Crystal record: Ni7PtAl4 (Pm)

This crystal was derived from Pd2Al (Pnma) by replacing Pd by Ni, then replacing 12.5% of the Ni by Pt in an ordered pattern.

How was it computed?
Structure relaxed by r2SCAN in the program VASP. Relaxed separately: the machine-learned potential PET-OMat-S.

Computing times, on virtual CPUs of a shared Intel Xeon server
Method | k-points | One run
r2SCAN (VASP) | 6×8×4 | not given
r2SCAN (GPAW) | 6×8×4 | 7.6 min on 8 CPUs
TM (VASP) | 6×8×4 | not given
PET-OMat-S | n/a | under 1 s on 1 CPU
One run is the wall time to compute the 12-atom cell from scratch, at fixed geometry with those k-points, plus any analysis of its bands, orbitals and charges, which differs between methods.

The properties listed below are for a state with no moment on Ni. The density of states is a broadened average over interpolated bands, and can be 20% or more from the value at the Fermi level itself.

Where are the atoms?
The crystal is monoclinic (Pm). Its primitive cell in POSCAR format:
Ni7PtAl4
1.0
5.0247 0 0.0283
0 3.7778 0
0.0418 0 7.3953
Al Pt Ni
4 1 7
Direct
0.6768 0.25 0.3959
0.3209 0.75 0.5915
0.8335 0.75 0.9079
0.1679 0.25 0.1012
0.5673 0.25 0.7312
0.4323 0.75 0.263
0.9334 0.75 0.2348
0.0682 0.25 0.7691
0.6535 0.25 0.0773
0.3353 0.75 0.9333
0.8541 0.75 0.5689
0.1568 0.25 0.4259

What is known of its stability?
At 0 K, PET-OMat-S finds no imaginary vibration in a supercell of 48 atoms. Its r2SCAN energy of mixing from Ni2Al and Pt2Al in the Pnma structure is −4 meV/atom.

What does the calculation predict?
Formation energy (eV/atom): r2SCAN gives −0.569, PET-OMat-S gives −0.565
Volume per atom (Å³): r2SCAN gives 11.70, PET-OMat-S gives 11.99
Bulk modulus (GPa): PET-OMat-S gives 176
Density of states within 0.4 eV of E_F (states/eV per atom): r2SCAN gives 0.57

It has no band gap in r2SCAN, and the states at the Fermi level are mainly Ni d. The force field EAM disagrees on the bulk modulus, giving 103 GPa.